Relaxed structures: AlB2N3

In AlB2N3, every Al atom was replaced by Sc, In or Sb. Each began in the structure of AlB2N3, and the atoms and the lattice relaxed within its symmetry.

SbB2N3 (P63/mmc), unstable to distortion according to a learned potential, relaxed in rev-vdW-DF2 (VASP):
{"group": "P6_3/mmc", "cell": {"a": 3.133, "c": 16.457}, "sites": [["B", "4e", 0, 0, 0.0961], ["N", "2c", "1/3", "2/3", 0.25], ["N", "4f", "1/3", "2/3", 0.59], ["Sb", "2b", 0, 0, 0.25]]}
